Relaxed structures: ZnSe

In ZnSe, one Zn atom in 24 was replaced by Be, Sc or Re. All runs used one cell of 48 atoms, in which the atoms and the lattice relaxed.

Be substituting for Zn in ZnSe (P63mc), 1 in 24, relaxed in r2SCAN:
{"group": "R3", "cell": {"a": 13.8, "c": 19.643}, "sites": [["Be", "3a", 0, 0, 0.1648], ["Se", "3a", 0, 0, 0.0481], ["Se", "3a", 0, 0, 0.3745], ["Se", "3a", 0, 0, 0.7068], ["Se", "9b", 0.0003, 0.1555, 0.2038], ["Se", "9b", 0.0004, 0.6663, 0.2068], ["Se", "9b", 0.0011, 0.4999, 0.0398], ["Se", "9b", 0.0016, 0.168, 0.8746], ["Se", "9b", 0.1661, 0.4975, 0.2068], ["Se", "9b", 0.1667, 0.8333, 0.7073], ["Se", "9b", 0.1667, 0.3343, 0.0392], ["Zn", "3a", 0, 0, 0.4992], ["Zn", "3a", 0, 0, 0.8316], ["Zn", "9b", 0.0002, 0.1648, 0.3293], ["Zn", "9b", 0.0003, 0.6667, 0.3316], ["Zn", "9b", 0.0036, 0.502, 0.8308], ["Zn", "9b", 0.1648, 0, 0.9999], ["Zn", "9b", 0.1658, 0.3336, 0.4982], ["Zn", "9b", 0.1663, 0.4995, 0.3315], ["Zn", "9b", 0.1682, 0.8315, 0.8322]]}

Be substituting for Zn in ZnSe (P63mc), 1 in 24, relaxed in PBEsol:
{"group": "R3", "cell": {"a": 13.72, "c": 19.53}, "sites": [["Be", "3a", 0, 0, 0.8314], ["Se", "3a", 0, 0, 0.0412], ["Se", "3a", 0, 0, 0.3734], ["Se", "3a", 0, 0, 0.715], ["Se", "9b", 0.0003, 0.1553, 0.8704], ["Se", "9b", 0.0004, 0.6675, 0.2068], ["Se", "9b", 0.0012, 0.4999, 0.7065], ["Se", "9b", 0.0017, 0.168, 0.5413], ["Se", "9b", 0.1661, 0.4974, 0.8734], ["Se", "9b", 0.1667, 0.3334, 0.374], ["Se", "9b", 0.1667, 0.3344, 0.7058], ["Zn", "3a", 0, 0, 0.1659], ["Zn", "3a", 0, 0, 0.4982], ["Zn", "9b", 0.0002, 0.1647, 0.9958], ["Zn", "9b", 0.0003, 0.6667, 0.9983], ["Zn", "9b", 0.0037, 0.502, 0.4974], ["Zn", "9b", 0.1647, 0.0001, 0.6666], ["Zn", "9b", 0.1658, 0.3336, 0.1649], ["Zn", "9b", 0.1663, 0.4994, 0.9982], ["Zn", "9b", 0.1683, 0.8315, 0.499]]}

Be substituting for Zn in ZnSe (P63mc), 1 in 24, relaxed in r2SCAN+D3(BJ):
{"group": "R3", "cell": {"a": 13.722, "c": 19.541}, "sites": [["Be", "3a", 0, 0, 0.1647], ["Se", "3a", 0, 0, 0.0482], ["Se", "3a", 0, 0, 0.3746], ["Se", "3a", 0, 0, 0.7068], ["Se", "9b", 0.0003, 0.1554, 0.2038], ["Se", "9b", 0.0004, 0.6675, 0.5401], ["Se", "9b", 0.0011, 0.4999, 0.0398], ["Se", "9b", 0.0016, 0.168, 0.8746], ["Se", "9b", 0.1661, 0.4975, 0.2068], ["Se", "9b", 0.1667, 0.8333, 0.7074], ["Se", "9b", 0.1667, 0.3343, 0.0392], ["Zn", "3a", 0, 0, 0.4992], ["Zn", "3a", 0, 0, 0.8315], ["Zn", "9b", 0.0002, 0.1648, 0.3292], ["Zn", "9b", 0.0003, 0.6667, 0.3316], ["Zn", "9b", 0.0037, 0.5019, 0.8307], ["Zn", "9b", 0.1647, 0.0001, 0.9998], ["Zn", "9b", 0.1658, 0.3336, 0.4981], ["Zn", "9b", 0.1663, 0.4995, 0.3315], ["Zn", "9b", 0.1683, 0.8315, 0.8323]]}

Sc substituting for Zn in ZnSe (P63mc), 1 in 24, spin-polarized, relaxed in r2SCAN:
{"group": "R3", "cell": {"a": 13.932, "c": 19.786}, "sites": [["Sc", "3a", 0, 0, 0.1686], ["Se", "3a", 0, 0, 0.0357], ["Se", "3a", 0, 0, 0.3716], ["Se", "3a", 0, 0, 0.7067], ["Se", "9b", 0.0004, 0.5, 0.3729], ["Se", "9b", 0.0005, 0.667, 0.8734], ["Se", "9b", 0.0011, 0.5012, 0.7074], ["Se", "9b", 0.002, 0.1661, 0.5398], ["Se", "9b", 0.1555, 0.4886, 0.876], ["Se", "9b", 0.1666, 0.0017, 0.8729], ["Se", "9b", 0.1667, 0.832, 0.3737], ["Zn", "3a", 0, 0, 0.4968], ["Zn", "3a", 0, 0, 0.8312], ["Zn", "9b", 0, 0.6665, 0.3313], ["Zn", "9b", 0, 0.1693, 0.3339], ["Zn", "9b", 0, 0.166, 0.6645], ["Zn", "9b", 0.0048, 0.5027, 0.4972], ["Zn", "9b", 0.1653, 0.4984, 0.6637], ["Zn", "9b", 0.166, 0.8326, 0.4981], ["Zn", "9b", 0.1686, 0.8305, 0.165]]}

Sc substituting for Zn in ZnSe (P63mc), 1 in 24, spin-polarized, relaxed in PBEsol:
{"group": "R3", "cell": {"a": 13.855, "c": 19.647}, "sites": [["Sc", "3a", 0, 0, 0.835], ["Se", "3a", 0, 0, 0.0383], ["Se", "3a", 0, 0, 0.3733], ["Se", "3a", 0, 0, 0.7025], ["Se", "9b", 0.0003, 0.6669, 0.5401], ["Se", "9b", 0.0005, 0.5001, 0.0395], ["Se", "9b", 0.0011, 0.5013, 0.3739], ["Se", "9b", 0.0018, 0.1662, 0.2063], ["Se", "9b", 0.1562, 0.4893, 0.5425], ["Se", "9b", 0.1666, 0.0016, 0.5396], ["Se", "9b", 0.1667, 0.832, 0.0402], ["Zn", "3a", 0, 0, 0.1635], ["Zn", "3a", 0, 0, 0.498], ["Zn", "9b", 0, 0.1691, 0.0007], ["Zn", "9b", 0.0001, 0.6665, 0.9981], ["Zn", "9b", 0.0047, 0.503, 0.164], ["Zn", "9b", 0.165, 0.498, 0.3306], ["Zn", "9b", 0.166, 0, 0.3312], ["Zn", "9b", 0.1661, 0.8327, 0.1648], ["Zn", "9b", 0.1682, 0.8303, 0.8317]]}

Sc substituting for Zn in ZnSe (P63mc), 1 in 24, spin-polarized, relaxed in r2SCAN+D3(BJ):
{"group": "R3", "cell": {"a": 13.85, "c": 19.686}, "sites": [["Sc", "3a", 0, 0, 0.8359], ["Se", "3a", 0, 0, 0.038], ["Se", "3a", 0, 0, 0.3733], ["Se", "3a", 0, 0, 0.7028], ["Se", "9b", 0.0004, 0.5, 0.0396], ["Se", "9b", 0.0006, 0.667, 0.5402], ["Se", "9b", 0.0012, 0.5013, 0.3741], ["Se", "9b", 0.0022, 0.166, 0.2064], ["Se", "9b", 0.155, 0.4881, 0.5428], ["Se", "9b", 0.1665, 0.0018, 0.5396], ["Se", "9b", 0.1668, 0.832, 0.0404], ["Zn", "3a", 0, 0, 0.1631], ["Zn", "3a", 0, 0, 0.4978], ["Zn", "9b", 0, 0.6665, 0.998], ["Zn", "9b", 0, 0.166, 0.331], ["Zn", "9b", 0.005, 0.5029, 0.1638], ["Zn", "9b", 0.1639, 0.4972, 0.6672], ["Zn", "9b", 0.1654, 0.4986, 0.3304], ["Zn", "9b", 0.166, 0.8325, 0.1647], ["Zn", "9b", 0.1686, 0.8304, 0.8316]]}

Re substituting for Zn in ZnSe (P63mc), 1 in 24, spin-polarized, relaxed in r2SCAN:
{"group": "R3", "cell": {"a": 13.878, "c": 19.684}, "sites": [["Re", "3a", 0, 0, 0.1705], ["Se", "3a", 0, 0, 0.0463], ["Se", "3a", 0, 0, 0.3718], ["Se", "3a", 0, 0, 0.7067], ["Se", "9b", 0, 0.5004, 0.7061], ["Se", "9b", 0, 0.6666, 0.8732], ["Se", "9b", 0.0002, 0.1685, 0.2055], ["Se", "9b", 0.0006, 0.5004, 0.3733], ["Se", "9b", 0.0008, 0.1666, 0.5396], ["Se", "9b", 0.1662, 0.0006, 0.8744], ["Se", "9b", 0.1669, 0.3339, 0.3733], ["Zn", "3a", 0, 0, 0.4971], ["Zn", "3a", 0, 0, 0.8314], ["Zn", "9b", 0.0001, 0.1664, 0.6645], ["Zn", "9b", 0.0002, 0.1679, 0.3312], ["Zn", "9b", 0.0005, "2/3", 0.3313], ["Zn", "9b", 0.0026, 0.5018, 0.4979], ["Zn", "9b", 0.1657, 0.0004, 0.9995], ["Zn", "9b", 0.1668, 0.8328, 0.4982], ["Zn", "9b", 0.1672, 0.8315, 0.164]]}

Re substituting for Zn in ZnSe (P63mc), 1 in 24, spin-polarized, relaxed in PBEsol:
{"group": "R3", "cell": {"a": 13.801, "c": 19.612}, "sites": [["Re", "3a", 0, 0, 0.1701], ["Se", "3a", 0, 0, 0.0468], ["Se", "3a", 0, 0, 0.3726], ["Se", "3a", 0, 0, 0.7067], ["Se", "9b", 0.0001, 0.5005, 0.706], ["Se", "9b", 0.0002, 0.6667, 0.2066], ["Se", "9b", 0.0003, 0.1667, 0.2055], ["Se", "9b", 0.0005, 0.1669, 0.5398], ["Se", "9b", 0.0005, 0.5003, 0.3733], ["Se", "9b", 0.1662, 0.0004, 0.8744], ["Se", "9b", 0.1668, 0.3338, 0.3733], ["Zn", "3a", 0, 0, 0.4976], ["Zn", "3a", 0, 0, 0.8312], ["Zn", "9b", 0, 0.6673, 0.6646], ["Zn", "9b", 0, 0.1664, 0.6645], ["Zn", "9b", 0.0003, 0.1674, 0.3317], ["Zn", "9b", 0.0025, 0.5022, 0.4977], ["Zn", "9b", 0.1661, 0.0004, 0.9992], ["Zn", "9b", 0.1669, 0.8312, 0.1637], ["Zn", "9b", 0.1669, 0.833, 0.4981]]}

Re substituting for Zn in ZnSe (P63mc), 1 in 24, spin-polarized, relaxed in r2SCAN+D3(BJ):
{"group": "R3", "cell": {"a": 13.8, "c": 19.574}, "sites": [["Re", "3a", 0, 0, 0.8376], ["Se", "3a", 0, 0, 0.0381], ["Se", "3a", 0, 0, 0.3734], ["Se", "3a", 0, 0, 0.713], ["Se", "9b", 0.0001, 0.5005, 0.3728], ["Se", "9b", 0.0001, 0.6669, 0.8732], ["Se", "9b", 0.0002, 0.1692, 0.8722], ["Se", "9b", 0.0006, 0.5003, 0.04], ["Se", "9b", 0.001, 0.1666, 0.2062], ["Se", "9b", 0.1661, 0.0008, 0.5412], ["Se", "9b", 0.1669, 0.334, 0.04], ["Zn", "3a", 0, 0, 0.1634], ["Zn", "3a", 0, 0, 0.4981], ["Zn", "9b", 0, 0.6671, 0.3313], ["Zn", "9b", 0.0001, 0.1664, 0.3311], ["Zn", "9b", 0.0002, 0.1682, 0.9977], ["Zn", "9b", 0.0028, 0.5017, 0.1646], ["Zn", "9b", 0.1655, 0.0004, 0.6662], ["Zn", "9b", 0.1667, 0.8327, 0.1649], ["Zn", "9b", 0.1674, 0.8315, 0.8306]]}
